Computed properties of Rh4Ni (Immm)

The starting structure is a calculated one from the Alexandria database (agm003195082).

Method
PBEsol: plane-wave DFT (our DFT code), gave the structure
HSE06: hybrid DFT (our DFT code), at the PBEsol geometry
PET-OMat-S: machine-learned potential, relaxed for itself
MS0: meta-GGA DFT (VASP), at the PBEsol geometry

Computing times, on virtual CPUs of a shared Intel Xeon server
Method | k-points | One run
PBEsol (our DFT code) | 14×14×14 | 2.1 min on 1 CPU
r2SCAN+SOC (VASP) | 14×14×14 | not given
MS0 (VASP) | 14×14×14 | not given
r2SCAN (VASP) | 14×14×14 | not given
HSE06 (our DFT code) | 13×13×13 | 70 s on 16 CPUs
PET-OMat-S | n/a | under 1 s on 1 CPU
One run is the wall time to compute the 5-atom cell from scratch, at fixed geometry with those k-points, plus any analysis of its bands, orbitals and charges, which differs between methods.

The properties listed below are for a state with no moment on Ni. HSE06 tends to make a metal's bands too wide and its moments too large, so a GGA is often nearer to measurement. MS0 is the first meta-GGA “made simple”. The density of states is a broadened average over interpolated bands, and can be 20% or more from the value at the Fermi level itself.

Structure
Orthorhombic, Immm (No. 71), with a = 2.655 Å, b = 3.707 Å, c = 13.158 Å
Ni 2a (0, 0, 0)
Rh 4i (0, 0, 0.1986), 4i (0, 0, 0.4035)

Properties
Formation energy (eV/atom): PBEsol gives 0.029, PET-OMat-S gives 0.024
Volume per atom (Å³): PBEsol gives 12.95, PET-OMat-S gives 13.47
Bulk modulus (GPa): PBEsol gives 283, PET-OMat-S gives 235
Density of states at E_F (states/eV per atom): PBEsol gives 1.51, HSE06 gives 0.90, MS0 gives 1.29
Shear modulus (GPa): PBEsol gives 149, PET-OMat-S gives 122
Debye temperature from elasticity (K): PBEsol gives 496, PET-OMat-S gives 453
Highest phonon at Γ (cm⁻¹): PBEsol gives 233, PET-OMat-S gives 218

It has no band gap in PBEsol, and the states at the Fermi level are mainly Rh d and Ni d. It has none in HSE06 either.

Stability
At 0 K, PBEsol finds no imaginary vibration at the zone centre. In PBEsol it is unstable against its elements.